Relaxed structures: AgInO2

In AgInO2, one O atom in 14 was replaced by P or Cl. All runs used one cell of 28 atoms, in which the atoms and the lattice relaxed.

P substituting for O in AgInO2 (R-3m), 1 in 14, spin-polarized, relaxed in PBEsol (VASP):
{"group": "R3", "cell": {"a": 8.772, "c": 19.174}, "sites": [["Ag", "3a", 0, 0, 0.019], ["Ag", "9b", 0.056, 0.2505, 0.6636], ["Ag", "9b", 0.1403, 0.7193, 0.999], ["In", "3a", 0, 0, 0.4977], ["In", "9b", 0.0434, 0.2391, 0.1719], ["In", "9b", 0.1344, 0.7162, 0.4917], ["O", "3a", 0, 0, 0.1233], ["O", "9b", 0.0479, 0.2337, 0.5549], ["O", "9b", 0.05, 0.2448, 0.772], ["O", "9b", 0.1365, 0.7097, 0.891], ["O", "9b", 0.1485, 0.7224, 0.1075], ["P", "3a", 0, 0, 0.9051]]}

Cl substituting for O in AgInO2 (R-3m), 1 in 14, relaxed in PBEsol (VASP):
{"group": "R3", "cell": {"a": 8.78, "c": 19.258}, "sites": [["Ag", "3a", 0, 0, 0.0213], ["Ag", "9b", 0.0552, 0.2352, 0.6648], ["Ag", "9b", 0.1429, 0.7237, 0.9981], ["Cl", "3a", 0, 0, 0.9053], ["In", "3a", 0, 0, 0.4987], ["In", "9b", 0.0418, 0.2399, 0.1733], ["In", "9b", 0.1276, 0.7179, 0.4872], ["O", "3a", 0, 0, 0.1248], ["O", "9b", 0.048, 0.2353, 0.775], ["O", "9b", 0.0565, 0.2398, 0.5551], ["O", "9b", 0.1312, 0.7115, 0.8902], ["O", "9b", 0.1592, 0.7336, 0.1062]]}
